Relaxed structures from a DFT study of B on O's site in YOF (R-3m)

They can include metastable forms and reference structures, such as a clean host or a free molecule. Learned potentials proposed many of the starting structures, and made any amorphous part.

A periodic cell (BF44O43Y44, charge +5), relaxed in r2SCAN:
132
Lattice="-1.8981 -1.0959 12.5995 -11.3886 2.1917 -6.2998 3.7962 -10.9587 -6.2998" pbc="T T T"
O -7.653 -8.798 -10.711
O -7.621 -4.341 -8.62
F -5.708 -7.679 -8.341
Y -3.708 -8.944 -8.024
Y -5.793 -5.316 -8.035
Y -7.507 -8.708 -7.295
F -7.689 -6.57 -6.963
F -9.477 -3.281 -7.008
F -1.949 -9.909 -6.933
F -3.917 -8.526 -5.787
F -5.517 -5.709 -5.801
F -2.138 -5.626 -5.765
F -0.072 -8.721 -5.674
F -9.494 -5.452 -5.596
F -7.655 -2.18 -5.558
F -9.474 1.022 -5.64
F -7.561 -8.754 -5.227
Y 1.746 -9.73 -4.827
Y -0.073 -6.565 -4.588
Y -7.61 -0.043 -4.568
Y -1.895 -9.874 -4.517
Y -9.466 -3.332 -4.535
Y -5.679 -3.273 -4.529
Y -3.81 -6.586 -4.427
Y -7.594 -6.541 -4.41
O -1.911 -7.705 -3.977
O 1.834 -7.694 -3.982
O -7.537 -4.403 -3.995
O -3.828 -4.401 -3.977
O -5.703 -1.116 -3.993
O -5.684 -7.675 -3.908
O -9.588 -1.101 -3.898
O 2.372 -10.354 -2.596
O -0.026 -6.56 -2.289
O -9.434 -3.33 -2.254
O -5.69 -3.304 -2.258
O -1.926 -3.292 -2.303
O -7.558 -0.065 -2.288
O -3.827 0.021 -2.276
O -5.692 -9.893 -2.218
O -1.891 -9.889 -2.223
O -7.593 -6.583 -2.217
O -3.773 -6.592 -2.218
Y -0.054 -4.386 -1.796
Y -9.517 -7.659 -1.734
Y -5.668 -7.679 -1.682
Y -1.899 -7.686 -1.703
Y 1.864 -7.492 -1.719
Y -7.545 -4.414 -1.669
Y -3.794 -4.391 -1.689
Y -9.332 -1.231 -1.668
Y -5.643 -1.145 -1.708
Y -1.951 -1.117 -1.736
F 0.308 -8.919 -0.888
F -7.605 -8.783 -0.672
F -9.509 -5.479 -0.672
F -1.9 -5.472 -0.659
F -3.809 -2.211 -0.675
F -0.029 -2.228 -0.735
F -9.556 0.998 -0.686
F -3.796 -8.774 -0.624
F -5.674 -5.502 -0.622
F -7.557 -2.218 -0.635
F -1.784 -7.726 0.632
F 0.045 -4.451 0.628
F -0.048 -10.939 0.714
F -5.715 -7.692 0.717
F -9.534 -7.629 0.662
F -7.589 -4.436 0.747
F -3.786 -4.37 0.742
F -9.459 -1.107 0.723
F -1.973 -1.118 0.658
F -5.661 -1.131 0.765
Y -7.557 -8.743 1.546
Y 0.024 -2.381 1.486
Y -3.827 -8.775 1.747
Y -9.514 -5.452 1.704
Y -1.872 -5.506 1.715
Y -11.412 -2.183 1.732
Y -3.794 -2.209 1.737
Y 0.001 -8.772 1.755
Y -5.679 -5.502 1.765
Y -7.575 -2.209 1.783
Y -9.454 1.055 1.893
O -1.961 -9.833 2.312
O 1.88 -9.849 2.323
O -7.63 -6.683 2.345
O -3.76 -6.6 2.277
O 0.017 -6.572 2.31
O -9.498 -3.28 2.296
O -1.825 -3.305 2.302
O -11.395 -0.017 2.314
O -7.567 0.028 2.317
O -3.765 0.079 2.334
O -5.817 -9.853 2.355
O -5.68 -3.349 2.355
B -0.652 -0.35 3.058
O -0.282 -1.511 3.707
O -0.029 -8.757 4.008
O -1.869 -5.446 4.019
O -11.436 -2.209 3.976
O -7.583 -2.195 4.032
O -3.79 -2.19 4.017
O -3.912 -8.747 4.094
O -5.716 -5.59 4.099
Y -1.934 -9.84 4.537
Y -3.706 -6.535 4.542
Y 0.016 -6.592 4.557
Y -5.712 -3.308 4.601
Y -1.968 -3.301 4.565
Y -9.521 -3.229 4.56
Y -3.869 -0.063 4.598
Y -11.408 -0.03 4.559
Y -7.587 -0.015 4.629
F 0.025 -4.042 5.424
F -0.053 -10.933 5.559
F -1.898 -7.635 5.609
F -7.657 -4.394 5.636
F -3.776 -4.387 5.589
F -9.505 -1.136 5.618
F -5.69 -1.119 5.635
F -1.823 -1.001 5.791
F 0.001 -6.481 6.933
F -5.715 -3.313 6.976
F -1.924 -3.277 6.978
F -7.663 -0.008 7.034
Y -3.857 -4.38 8.027
Y -5.731 -1.087 8.054
Y -1.976 -1.134 8.153
O -1.976 -5.507 8.523
O -3.853 -2.204 8.608
O -1.93 -1.107 10.364

A periodic cell (BF22O21Y22, charge +5), relaxed in HSE06:
66
Lattice="7.5924 -6.5752 0 -7.5924 -2.1917 6.2998 -1.8981 -7.6711 -6.2998" pbc="T T T"
F 0.019 -8.808 -5.576
Y 3.53 -13.123 -4.794
Y 1.864 -9.889 -4.508
O -1.946 -7.413 -4.532
O 3.726 -11.075 -3.972
O 1.88 -14.202 -3.885
O -0.07 -10.92 -3.895
O 1.88 -7.695 -3.876
B -1.94 -6.935 -3.264
O -3.13 -6.787 -2.575
O -0.73 -6.811 -2.604
O -5.761 -9.922 -2.271
O -0.083 -13.157 -2.197
O 5.706 -9.966 -2.23
O 1.976 -9.94 -2.239
O 3.811 -6.63 -2.173
F -1.864 -9.933 -1.981
Y 0.216 -11.051 -1.701
Y -3.984 -10.994 -1.66
Y 3.875 -10.997 -1.697
Y -5.836 -7.786 -1.715
Y 5.717 -7.74 -1.68
Y -0.009 -4.412 -1.716
Y 2.057 -7.816 -1.607
Y -1.885 -7.84 -0.995
F 2.129 -12.249 -0.858
F 1.528 -5.777 -0.813
F 3.822 -8.88 -0.675
F -7.596 -8.813 -0.697
F -3.828 -8.755 -0.676
F -5.701 -12.081 -0.621
F 0.061 -8.753 -0.607
F -0.019 -2.271 -0.647
F -1.87 -5.66 -0.486
F -1.871 -13.747 0.365
F -0.108 -11.148 0.563
F -3.642 -11.033 0.642
F 3.57 -4.462 0.627
F -5.622 -7.714 0.683
F 5.616 -7.72 0.719
F 1.986 -7.727 0.787
F -3.745 -4.415 0.76
F -0.001 -4.378 0.754
F -1.908 -7.771 1.075
Y -7.392 -8.757 1.537
Y -0.005 -2.272 1.595
Y 3.79 -8.823 1.779
Y -5.653 -5.559 1.812
Y 1.804 -5.52 1.81
Y -1.891 -12.114 1.857
Y 0.054 -8.871 1.878
Y -3.789 -8.839 1.935
Y -1.888 -5.444 1.886
O 1.894 -9.981 2.329
O -0.006 -6.639 2.328
O -1.882 -9.96 2.395
O -7.538 -6.702 2.363
O -3.782 -6.611 2.388
O -1.811 -3.227 2.427
O 0.017 -8.861 4.07
O -5.711 -5.563 4.081
O -1.864 -5.443 4.125
Y -0.036 -6.704 4.547
Y -3.802 -6.596 4.585
Y -5.716 -3.399 4.596
F -1.906 -7.696 5.605

A periodic cell (BF22O21Y22, charge +4, net moment 1 μB), relaxed in HSE06:
66
Lattice="7.5924 -6.5752 0 -7.5924 -2.1917 6.2998 -1.8981 -7.6711 -6.2998" pbc="T T T"
F 0.028 -8.813 -5.586
Y 3.537 -13.116 -4.832
Y -1.904 -9.908 -4.683
O -1.967 -7.448 -4.566
Y 1.834 -9.857 -4.491
O 3.718 -11.067 -4.03
O 1.898 -14.22 -3.932
O -0.105 -10.944 -3.871
O 1.812 -7.644 -3.844
B -1.976 -6.984 -3.296
O -3.175 -6.79 -2.608
O -0.779 -6.718 -2.648
O -5.708 -9.917 -2.262
O 1.968 -9.942 -2.253
O 5.701 -9.942 -2.327
O -0.009 -13.209 -2.227
O 3.82 -6.65 -2.204
Y 3.879 -10.984 -1.768
Y -0.023 -4.383 -1.771
Y 0.175 -11.098 -1.674
Y -5.765 -7.8 -1.749
Y 5.73 -7.741 -1.731
Y -3.923 -11.055 -1.629
Y 2.055 -7.828 -1.622
Y -1.873 -7.795 -1.027
F 2.176 -12.258 -0.886
F 1.509 -5.779 -0.878
F -1.882 -11.482 -0.801
F 3.836 -8.892 -0.708
F -7.559 -8.823 -0.726
F -3.737 -8.815 -0.66
F -0.022 -2.256 -0.689
F -5.702 -12.11 -0.646
F 0.023 -8.767 -0.644
F -1.897 -5.606 -0.525
F -1.826 -13.942 0.458
F -5.607 -7.731 0.647
F 3.55 -4.472 0.601
F 0.168 -11.05 0.666
F 5.613 -7.745 0.679
F 0.007 -4.374 0.716
F -3.893 -10.972 0.805
F 1.981 -7.734 0.758
F -3.734 -4.393 0.767
F -1.891 -7.746 1.061
Y -7.436 -8.709 1.513
Y -1.889 -12.077 1.72
Y 3.829 -8.821 1.792
Y -5.634 -5.515 1.795
Y 1.815 -5.51 1.803
Y 0.085 -8.859 1.864
Y -3.814 -8.844 1.901
Y -1.884 -5.449 1.868
O -1.861 -9.947 2.325
O -7.525 -6.648 2.304
O 0.008 -6.614 2.323
O 1.949 -9.93 2.365
O -3.791 -6.622 2.356
O -1.772 -3.253 2.451
O 0.022 -8.828 4.055
O -5.711 -5.547 4.056
O -1.907 -5.505 4.09
Y -0.018 -6.655 4.547
Y -3.82 -6.613 4.552
Y -5.689 -3.374 4.594
F -1.912 -7.7 5.578

A periodic cell (BF22O21Y22, charge +3), relaxed in HSE06:
66
Lattice="7.5924 -6.5752 0 -7.5924 -2.1917 6.2998 -1.8981 -7.6711 -6.2998" pbc="T T T"
F -0.155 -8.671 -5.512
Y 3.654 -13.05 -4.834
Y -1.893 -9.956 -4.576
Y 1.853 -9.803 -4.532
O 1.953 -14.17 -3.959
O 0.01 -10.957 -3.994
O 3.714 -10.982 -4.04
O 1.806 -7.592 -3.888
B -1.968 -6.772 -3.361
O -0.764 -6.708 -2.657
O -3.161 -6.733 -2.615
O -0.017 -13.151 -2.295
O -5.675 -9.869 -2.299
O 1.942 -9.874 -2.26
O 5.68 -9.889 -2.328
O -1.868 -9.745 -2.314
Y 0.035 -10.989 -1.764
Y 3.854 -10.932 -1.761
Y -5.773 -7.734 -1.771
Y 5.752 -7.68 -1.759
Y -0.043 -4.318 -1.765
Y -3.811 -10.967 -1.729
Y 2.057 -7.767 -1.658
Y -1.89 -7.912 -1.164
F 2.158 -12.216 -0.933
F 1.562 -5.689 -0.924
F -7.548 -8.772 -0.758
F -1.906 -11.902 -0.732
F 3.887 -8.784 -0.682
F -0.018 -2.231 -0.709
F -5.743 -12.005 -0.625
F -3.857 -8.707 -0.634
F 0.1 -8.652 -0.617
F -1.889 -5.569 -0.571
F -1.879 -14.101 0.495
F 3.624 -4.443 0.548
F 0.13 -10.984 0.601
F -3.846 -10.904 0.743
F 2.018 -7.651 0.734
F -5.693 -7.631 0.655
F -3.804 -4.365 0.683
F 0.028 -4.353 0.703
F 5.825 -7.599 0.77
F -1.907 -7.736 0.959
Y -7.52 -8.649 1.514
Y -1.905 -12.061 1.699
Y 0.071 -8.792 1.832
Y 3.835 -8.766 1.768
Y -5.665 -5.462 1.754
Y -1.916 -5.459 1.78
Y 1.871 -5.49 1.752
Y -3.827 -8.791 1.852
O -1.852 -9.913 2.303
O 1.942 -9.864 2.332
O -7.568 -6.574 2.297
O -3.817 -6.583 2.307
O 0.003 -6.569 2.282
O -1.868 -3.288 2.317
O 0.03 -8.762 4.032
O -5.715 -5.484 4.017
O -1.937 -5.452 4.026
O -3.765 -8.793 4.05
Y -3.825 -6.556 4.521
Y -0.028 -6.549 4.516
Y -5.679 -3.31 4.566
F -1.917 -7.663 5.536

A periodic cell (BF22O21Y22, charge +2, net moment 1 μB), relaxed in HSE06:
66
Lattice="7.5924 -6.5752 0 -7.5924 -2.1917 6.2998 -1.8981 -7.6711 -6.2998" pbc="T T T"
F -0.133 -8.686 -5.541
Y 3.731 -13.05 -4.786
Y -1.893 -9.91 -4.534
Y 1.846 -9.799 -4.534
O 3.701 -10.942 -4.068
O 0.017 -10.953 -3.988
O 1.975 -14.179 -3.947
O 1.792 -7.598 -3.884
B -1.958 -6.693 -3.31
O -0.699 -6.558 -2.55
O -3.217 -6.601 -2.514
O -0.011 -13.167 -2.307
O -5.678 -9.883 -2.299
O -1.863 -9.86 -2.266
O 1.94 -9.884 -2.257
O 5.676 -9.885 -2.326
Y 0.048 -11.017 -1.751
Y 3.864 -10.968 -1.772
Y -5.751 -7.74 -1.764
Y 5.741 -7.689 -1.761
Y -0.057 -4.353 -1.772
Y -3.813 -10.995 -1.721
Y 2.042 -7.766 -1.671
Y -1.887 -7.939 -1.285
F 2.111 -12.206 -0.885
F 1.618 -5.668 -0.899
F -7.542 -8.778 -0.758
F -1.906 -11.959 -0.699
F 3.874 -8.772 -0.686
F -3.862 -8.724 -0.666
F -0.018 -2.224 -0.713
F -5.74 -12.031 -0.638
F 0.107 -8.653 -0.635
F -1.892 -5.494 -0.531
F -1.879 -14.155 0.455
F 0.129 -10.953 0.595
F 3.644 -4.456 0.559
F -3.864 -10.888 0.719
F -5.695 -7.656 0.67
F 2.019 -7.648 0.736
F 5.805 -7.619 0.746
F -3.822 -4.35 0.691
F 0.055 -4.342 0.712
F -1.916 -7.744 0.88
Y -7.588 -8.645 1.557
Y -1.915 -12.093 1.708
Y -5.664 -5.46 1.747
Y 1.887 -5.485 1.741
Y -3.833 -8.788 1.825
Y 0.05 -8.799 1.804
Y 3.836 -8.762 1.767
Y -1.908 -5.461 1.76
O -1.865 -9.918 2.292
O 1.93 -9.859 2.329
O -3.807 -6.584 2.298
O 0.001 -6.577 2.262
O -7.561 -6.532 2.267
O -1.869 -3.287 2.319
O -3.769 -8.796 4.029
O 0.019 -8.768 4.014
O -5.708 -5.494 4.01
O -1.93 -5.471 4.019
Y -3.825 -6.571 4.526
Y -0.024 -6.569 4.5
Y -5.69 -3.319 4.563
F -1.92 -7.676 5.544

A periodic cell (BF22O21Y22, charge +1, net moment 2 μB), relaxed in HSE06:
66
Lattice="7.5924 -6.5752 0 -7.5924 -2.1917 6.2998 -1.8981 -7.6711 -6.2998" pbc="T T T"
F -0.124 -8.687 -5.51
Y 3.558 -13.008 -4.882
Y 1.832 -9.803 -4.555
Y -1.936 -9.846 -4.492
O 3.724 -10.924 -4.07
O 1.887 -14.155 -3.983
O -0.027 -10.96 -3.998
O 1.892 -7.648 -3.99
B -2.376 -7.46 -3.608
O -3.233 -6.704 -2.723
O -0.014 -13.173 -2.278
O -5.692 -9.862 -2.312
O 1.904 -9.87 -2.303
O 5.705 -9.899 -2.321
O -1.822 -9.915 -2.18
O 0.037 -6.616 -2.217
Y 3.849 -10.94 -1.819
Y -5.757 -7.749 -1.75
Y 5.709 -7.712 -1.769
Y 0.046 -11.01 -1.746
Y -3.788 -10.943 -1.724
Y 1.955 -7.681 -1.727
Y 0.004 -4.401 -1.721
Y -1.679 -7.8 -1.4
F 2.172 -12.216 -0.918
F 3.797 -8.827 -0.753
F -1.918 -12.077 -0.666
F -5.75 -11.981 -0.669
F -7.557 -8.777 -0.703
F -3.788 -8.615 -0.712
F 1.901 -5.494 -0.703
F -0.005 -2.215 -0.666
F 0.119 -8.829 -0.559
F -1.975 -5.54 -0.64
F -1.916 -14.254 0.625
F 0.116 -11.088 0.62
F 5.593 -7.641 0.568
F 3.657 -4.296 0.588
F -3.813 -10.885 0.656
F -5.72 -7.651 0.691
F 1.958 -7.652 0.722
F -3.822 -4.353 0.707
F -0.035 -4.415 0.686
F -1.869 -7.703 0.837
Y -1.884 -12.083 1.705
Y 3.81 -8.75 1.738
Y 1.839 -5.466 1.743
Y -3.8 -8.78 1.756
Y 0.041 -8.779 1.815
Y -7.594 -8.735 1.797
Y -5.685 -5.483 1.753
Y -1.916 -5.448 1.764
O -1.854 -9.918 2.268
O 1.906 -9.861 2.327
O -7.596 -6.595 2.321
O -3.805 -6.575 2.283
O -0.01 -6.574 2.313
O -1.887 -3.26 2.309
O -3.774 -8.779 3.983
O -0.003 -8.77 4.038
O -5.714 -5.482 3.993
O -1.928 -5.437 4.007
Y -3.831 -6.559 4.502
Y -0.014 -6.559 4.556
Y -5.705 -3.297 4.577
F -1.951 -7.622 5.499

A periodic cell (BF22O21Y22, net moment 1 μB), relaxed in HSE06:
66
Lattice="7.5924 -6.5752 0 -7.5924 -2.1917 6.2998 -1.8981 -7.6711 -6.2998" pbc="T T T"
F -0.063 -8.717 -5.567
Y 3.604 -13.052 -4.846
Y 1.829 -9.814 -4.554
Y -1.93 -9.764 -4.464
Y -0.043 -6.588 -4.462
O 3.733 -10.894 -4.083
O -0.024 -10.959 -3.989
O 1.894 -7.656 -3.981
O 1.88 -14.157 -3.941
B -2.292 -7.515 -3.686
O -3.112 -6.634 -2.775
O -0.027 -13.166 -2.262
O -5.713 -9.874 -2.303
O 1.897 -9.889 -2.309
O 5.711 -9.894 -2.322
O 0.077 -6.568 -2.169
O -1.847 -9.958 -2.131
Y 3.863 -10.97 -1.854
Y 5.7 -7.715 -1.769
Y 0.034 -11.001 -1.747
Y -3.788 -10.946 -1.73
Y -5.787 -7.762 -1.728
Y 1.955 -7.691 -1.728
Y 0.006 -4.398 -1.705
Y -1.681 -7.789 -1.469
F 2.192 -12.234 -0.922
F 3.762 -8.869 -0.789
F -1.936 -12.088 -0.656
F -5.73 -12.003 -0.69
F -7.577 -8.778 -0.704
F -3.807 -8.579 -0.736
F 1.939 -5.492 -0.686
F -0.028 -2.197 -0.654
F 0.124 -8.828 -0.564
F -1.979 -5.51 -0.618
F 5.453 -7.653 0.514
F -1.905 -14.206 0.628
F 0.118 -11.1 0.613
F -3.824 -10.854 0.638
F 3.659 -4.294 0.598
F -5.718 -7.653 0.696
F 1.965 -7.652 0.728
F -3.837 -4.356 0.73
F -0.02 -4.432 0.681
F -1.88 -7.693 0.85
Y -1.881 -12.087 1.702
Y -3.806 -8.771 1.749
Y 3.804 -8.753 1.746
Y 0.027 -8.769 1.806
Y -5.694 -5.494 1.765
Y 1.849 -5.451 1.75
Y -1.911 -5.439 1.757
O -1.859 -9.916 2.26
O 1.884 -9.867 2.328
O -7.598 -6.599 2.33
O -3.811 -6.571 2.296
O -0.002 -6.572 2.317
O -1.892 -3.251 2.303
O -3.771 -8.779 3.98
O -0.013 -8.77 4.032
O -5.714 -5.481 4.007
O -1.922 -5.441 3.998
Y -3.823 -6.56 4.519
Y -0.022 -6.558 4.566
Y -5.717 -3.301 4.584
F -1.941 -7.614 5.5

A periodic cell (BF22O21Y22, charge -1, net moment 2 μB), relaxed in HSE06:
66
Lattice="7.5924 -6.5752 0 -7.5924 -2.1917 6.2998 -1.8981 -7.6711 -6.2998" pbc="T T T"
F 0.158 -8.851 -5.74
Y -1.908 -9.959 -4.564
Y 1.868 -9.839 -4.558
Y 3.671 -13.094 -4.542
B -1.897 -7.697 -4.094
O -0.001 -11.006 -4.004
O 3.774 -10.907 -3.999
O 1.952 -7.648 -4
O -0.01 -13.158 -2.279
O -5.69 -9.853 -2.301
O -1.901 -9.93 -2.267
O 1.859 -9.851 -2.319
O 5.693 -9.858 -2.29
O -3.881 -6.508 -2.259
O 0.068 -6.502 -2.259
Y -1.902 -7.671 -1.756
Y -3.787 -10.964 -1.746
Y -0.012 -10.953 -1.746
Y 3.775 -10.939 -1.743
Y -5.694 -7.663 -1.741
Y 1.893 -7.662 -1.741
Y 5.698 -7.673 -1.725
Y 0.005 -4.368 -1.743
F -5.609 -12.081 -0.753
F -1.904 -12.043 -0.682
F 1.859 -12.001 -0.659
F -7.565 -8.756 -0.672
F -3.777 -8.766 -0.698
F 3.708 -8.806 -0.73
F -0.013 -8.748 -0.69
F -1.917 -5.488 -0.696
F 1.939 -5.468 -0.668
F 0.011 -2.209 -0.677
F 5.545 -7.783 0.564
F -1.892 -14.152 0.657
F -3.792 -10.938 0.687
F -0.015 -10.928 0.696
F -1.893 -7.673 0.722
F 1.883 -7.676 0.685
F -5.62 -7.627 0.655
F -3.792 -4.388 0.692
F -0.014 -4.443 0.669
F 3.753 -4.336 0.669
Y -1.902 -12.059 1.741
Y -3.76 -8.767 1.747
Y 3.812 -8.764 1.741
Y -5.68 -5.451 1.742
Y -1.9 -5.508 1.746
Y 1.874 -5.499 1.748
Y 0.006 -8.773 1.751
Y -7.47 -8.709 1.753
O -1.888 -9.862 2.301
O 1.904 -9.855 2.292
O -3.796 -6.572 2.308
O 0.005 -6.593 2.31
O 3.745 -6.576 2.294
O -7.562 -6.52 2.295
O -1.921 -3.34 2.302
O -3.778 -8.765 4.008
O 0.009 -8.776 4.017
O -5.678 -5.467 4.01
O -1.869 -5.51 3.995
Y -3.785 -6.573 4.562
Y 0.006 -6.583 4.594
Y -5.676 -3.284 4.573
F -1.912 -7.666 5.631

A periodic cell (BF22O21Y22, charge -2, net moment 1 μB), relaxed in HSE06:
66
Lattice="7.5924 -6.5752 0 -7.5924 -2.1917 6.2998 -1.8981 -7.6711 -6.2998" pbc="T T T"
F 0.166 -8.868 -5.758
Y 1.865 -9.84 -4.553
Y 3.735 -13.103 -4.51
Y -1.904 -9.924 -4.531
O 0.013 -11.01 -3.999
O 3.776 -10.892 -3.992
B -1.897 -7.66 -4.05
O 1.956 -7.657 -4.003
O -0.012 -13.16 -2.279
O -1.903 -9.975 -2.252
O -5.701 -9.866 -2.301
O 1.865 -9.857 -2.312
O 5.694 -9.848 -2.286
O -3.95 -6.495 -2.218
O 0.132 -6.487 -2.217
Y -3.782 -10.963 -1.75
Y -1.904 -7.653 -1.835
Y -0.018 -10.951 -1.743
Y 3.777 -10.946 -1.747
Y -5.704 -7.675 -1.735
Y 1.898 -7.668 -1.747
Y 5.698 -7.673 -1.728
Y 0.003 -4.371 -1.739
F -5.6 -12.089 -0.762
F -1.906 -12.031 -0.691
F -7.575 -8.77 -0.676
F -3.792 -8.779 -0.699
F -0.004 -8.759 -0.687
F 3.713 -8.808 -0.731
F -1.922 -5.476 -0.701
F 1.982 -5.463 -0.65
F 0.008 -2.205 -0.683
F 1.828 -11.987 -0.631
F -1.888 -14.103 0.582
F 5.536 -7.781 0.551
F -3.792 -10.944 0.681
F -0.032 -10.926 0.706
F -1.898 -7.669 0.733
F 1.887 -7.682 0.682
F -5.624 -7.62 0.658
F -0.004 -4.467 0.651
F -3.798 -4.392 0.689
F 3.772 -4.326 0.674
Y -1.905 -12.073 1.745
Y -3.773 -8.768 1.735
Y -0.003 -8.773 1.735
Y 3.817 -8.759 1.744
Y -5.683 -5.458 1.743
Y -1.893 -5.508 1.736
Y 1.891 -5.492 1.745
Y -7.537 -8.716 1.784
O -1.896 -9.862 2.297
O 1.898 -9.858 2.286
O -3.795 -6.569 2.308
O 0.013 -6.594 2.297
O 3.741 -6.587 2.297
O -7.563 -6.506 2.303
O -1.932 -3.346 2.296
O -3.772 -8.763 4.001
O 0.006 -8.777 4.005
O -5.673 -5.471 4.015
O -1.864 -5.516 3.985
Y -3.778 -6.576 4.567
Y 0.009 -6.581 4.584
Y -5.683 -3.289 4.571
F -1.908 -7.669 5.621

A periodic cell (BF22O21Y22, charge -3), relaxed in HSE06:
66
Lattice="7.5924 -6.5752 0 -7.5924 -2.1917 6.2998 -1.8981 -7.6711 -6.2998" pbc="T T T"
F 0.208 -8.884 -5.772
Y 3.8 -13.143 -4.535
Y 1.871 -9.853 -4.544
Y -1.901 -9.847 -4.548
B -1.899 -7.664 -4.056
O 0.022 -11.007 -4.002
O 3.784 -10.889 -3.992
O 1.964 -7.67 -4.005
O -0.009 -13.156 -2.281
O -5.711 -9.874 -2.297
O 1.87 -9.867 -2.308
O 5.692 -9.84 -2.278
O -1.902 -9.977 -2.219
O -3.946 -6.494 -2.187
O 0.13 -6.49 -2.185
Y -3.771 -10.954 -1.765
Y 3.78 -10.959 -1.755
Y -0.025 -10.943 -1.756
Y -1.905 -7.663 -1.799
Y 1.883 -7.672 -1.761
Y -5.689 -7.67 -1.746
Y 5.698 -7.669 -1.726
Y -0.004 -4.389 -1.744
F -5.582 -12.099 -0.775
F -1.905 -12.028 -0.702
F -7.571 -8.764 -0.702
F -3.811 -8.79 -0.679
F 0.011 -8.77 -0.666
F 3.697 -8.814 -0.739
F -1.924 -5.455 -0.674
F 1.996 -5.46 -0.652
F 0.007 -2.209 -0.706
F 1.811 -11.983 -0.623
F 5.495 -7.791 0.538
F -1.884 -14.052 0.568
F 0.007 -4.471 0.648
F -3.786 -10.949 0.679
F -0.041 -10.926 0.712
F 1.887 -7.682 0.682
F -5.624 -7.616 0.658
F -3.811 -4.392 0.691
F 3.779 -4.327 0.665
F -1.898 -7.671 0.787
Y -3.789 -8.765 1.738
Y -0.008 -8.769 1.734
Y -5.695 -5.473 1.743
Y -1.882 -5.494 1.734
Y 1.905 -5.476 1.742
Y -1.905 -12.08 1.754
Y -7.602 -8.759 1.759
Y 3.816 -8.756 1.751
O -1.902 -9.864 2.304
O 1.889 -9.863 2.288
O -3.798 -6.561 2.312
O 0.025 -6.59 2.299
O 3.734 -6.594 2.296
O -7.569 -6.5 2.307
O -1.942 -3.344 2.29
O -3.775 -8.762 4.004
O 0.004 -8.774 3.996
O -5.673 -5.47 4.017
O -1.856 -5.516 3.98
Y -3.776 -6.573 4.565
Y 0.016 -6.578 4.584
Y -5.691 -3.288 4.573
F -1.908 -7.662 5.594

A periodic cell (BF22O21Y22, charge +1), relaxed in HSE06:
66
Lattice="7.5924 -6.5752 0 -7.5924 -2.1917 6.2998 -1.8981 -7.6711 -6.2998" pbc="T T T"
F -0.043 -8.732 -5.56
Y 3.565 -13.056 -4.857
Y -1.884 -9.87 -4.541
Y 1.849 -9.82 -4.546
O -0.027 -10.974 -3.999
O 3.727 -10.947 -4.005
O 1.911 -7.648 -3.985
O 1.878 -14.165 -3.926
B -2.226 -7.528 -3.736
O -3.083 -6.866 -2.877
O -5.714 -9.874 -2.296
O 1.871 -9.857 -2.294
O 5.707 -9.866 -2.305
O -0.036 -13.158 -2.248
O -1.883 -9.897 -2.209
O 0.075 -6.556 -2.183
Y 3.823 -10.852 -1.771
Y 5.71 -7.682 -1.764
Y 0.004 -10.987 -1.749
Y -3.798 -10.944 -1.73
Y -5.821 -7.77 -1.703
Y 1.956 -7.656 -1.722
Y 0.002 -4.384 -1.719
Y -1.642 -7.772 -1.451
F 2.253 -12.264 -0.974
F 3.753 -8.819 -0.772
F -1.938 -12.058 -0.664
F -5.727 -12.006 -0.687
F -7.592 -8.777 -0.673
F -3.8 -8.573 -0.723
F -2.034 -5.535 -0.68
F 1.927 -5.48 -0.674
F 0.113 -8.837 -0.559
F -0.018 -2.191 -0.645
F 0.133 -11.121 0.592
F 5.459 -7.653 0.551
F 3.671 -4.293 0.6
F -1.933 -14.219 0.677
F -3.821 -10.892 0.667
F -5.738 -7.656 0.705
F 1.953 -7.648 0.733
F -0.045 -4.413 0.678
F -3.843 -4.335 0.707
F -1.86 -7.68 0.838
Y -1.89 -12.091 1.723
Y -3.781 -8.767 1.746
Y -7.556 -8.782 1.813
Y 0.033 -8.763 1.815
Y 3.79 -8.756 1.756
Y -5.7 -5.488 1.769
Y 1.85 -5.476 1.758
Y -1.921 -5.443 1.761
O -1.85 -9.909 2.26
O 1.884 -9.868 2.33
O -7.605 -6.607 2.329
O -3.812 -6.564 2.284
O -0.007 -6.561 2.324
O -1.889 -3.241 2.296
O -3.769 -8.765 3.979
O -0.004 -8.759 4.039
O -5.721 -5.479 4.004
O -1.927 -5.434 3.994
Y -3.828 -6.55 4.514
Y -0.032 -6.551 4.574
Y -5.715 -3.303 4.585
F -1.943 -7.613 5.502

A periodic cell (BF22O21Y22, charge +5), relaxed in DD-RSH-CAM:
66
Lattice="7.5924 -6.5752 0 -7.5924 -2.1917 6.2998 -1.8981 -7.6711 -6.2998" pbc="T T T"
F 0.02 -8.809 -5.574
Y 3.521 -13.125 -4.789
Y 1.865 -9.89 -4.508
O -1.945 -7.399 -4.533
O 3.724 -11.072 -3.97
O 1.874 -14.205 -3.879
O -0.071 -10.922 -3.894
O 1.889 -7.694 -3.879
B -1.938 -6.931 -3.271
O -3.116 -6.782 -2.59
O -0.741 -6.808 -2.619
O -5.761 -9.925 -2.27
O -0.087 -13.158 -2.199
O 5.706 -9.969 -2.228
O 1.972 -9.939 -2.24
O 3.813 -6.628 -2.171
F -1.863 -9.941 -1.961
Y -3.986 -10.993 -1.657
Y 0.217 -11.05 -1.698
Y 3.87 -10.991 -1.699
Y -5.847 -7.789 -1.707
Y 5.712 -7.74 -1.677
Y -0.009 -4.408 -1.718
Y 2.065 -7.822 -1.603
Y -1.885 -7.842 -1.007
F 2.133 -12.253 -0.891
F 1.512 -5.787 -0.835
F 3.82 -8.883 -0.677
F -7.591 -8.811 -0.688
F -3.827 -8.752 -0.682
F -5.698 -12.076 -0.621
F 0.059 -8.743 -0.603
F -0.021 -2.275 -0.647
F -1.875 -5.67 -0.476
F -1.87 -13.726 0.355
F -0.108 -11.152 0.557
F -3.639 -11.033 0.64
F 3.572 -4.473 0.624
F -5.627 -7.71 0.685
F 5.615 -7.721 0.718
F 1.994 -7.726 0.787
F -3.751 -4.414 0.766
F 0.003 -4.378 0.756
F -1.91 -7.778 1.071
Y -7.384 -8.759 1.539
Y -0.005 -2.277 1.583
Y 3.789 -8.826 1.781
Y -5.653 -5.556 1.824
Y 1.805 -5.524 1.817
Y -1.891 -12.111 1.864
Y 0.051 -8.865 1.881
Y -3.779 -8.837 1.94
Y -1.892 -5.448 1.886
O 1.889 -9.978 2.332
O -0.007 -6.637 2.327
O -1.877 -9.961 2.401
O -7.534 -6.7 2.366
O -3.785 -6.613 2.391
O -1.807 -3.228 2.426
O 0.013 -8.866 4.071
O -5.71 -5.563 4.085
O -1.86 -5.444 4.123
Y -0.035 -6.715 4.546
Y -3.793 -6.588 4.587
Y -5.715 -3.396 4.597
F -1.907 -7.691 5.613
